Tetragonal PbSbNO2 from first principles

This crystal was built from BaTaNO2 (P4/mmm) by replacing Ba by Pb, then replacing Ta by Sb.

How was it computed?
We optimised the atoms and lattice with plane-wave r2SCAN in VASP, keeping the symmetry. For comparison we relaxed it with PBEsol (VASP) and the machine-learned potential CHGNet 0.3.0.

Computing times, on virtual CPUs of a shared Intel Xeon server
Method | k-points | One run
r2SCAN (VASP) | 9×9×9 | not given
r2SCAN (GPAW) | 9×9×9 | 2.5 min on 6 CPUs
PBEsol (VASP) | 9×9×9 | not given
rSCAN (VASP) | 9×9×9 | not given
HSEsol (VASP) | 5×5×5 | not given
CHGNet 0.3.0 | n/a | under 1 s on 1 CPU
One run is the wall time to compute the 5-atom cell from scratch, at fixed geometry with those k-points, plus any analysis of its bands, orbitals and charges, which differs between methods.

A machine-learned potential finds that this structure, once disturbed, distorts and gains at least 47 meV per atom. The density of states is a broadened average over interpolated bands, and can be 20% or more from the value at the Fermi level itself.

What does the calculation predict?
Property | r2SCAN | PBEsol | CHGNet 0.3.0
Formation energy (eV/atom) | −0.682 | −0.621 | n/a
Volume per atom (Å³) | 13.29 | 13.34 | 13.81
Bulk modulus (GPa) | n/a | n/a | 163
Density of states at E_F (states/eV per atom) | 0.09 | 0.12 | n/a
Highest phonon at Γ (cm⁻¹) | n/a | 764 | 555

It has no band gap in r2SCAN.

What is known of its stability?
At 0 K, PBEsol finds it unstable, with imaginary vibration at the zone centre (down to 147i cm⁻¹).

Where are the atoms?
data_PbSbNO2
_symmetry_space_group_name_H-M 'P4/mmm'
_symmetry_Int_Tables_number 123
_cell_length_a 4.048
_cell_length_b 4.048
_cell_length_c 4.054
_cell_angle_alpha 90
_cell_angle_beta 90
_cell_angle_gamma 90
loop_
_atom_site_label
_atom_site_fract_x
_atom_site_fract_y
_atom_site_fract_z
N1 0.5 0.5 0
O1 0 0.5 0.5
Pb1 0 0 0
Sb1 0.5 0.5 0.5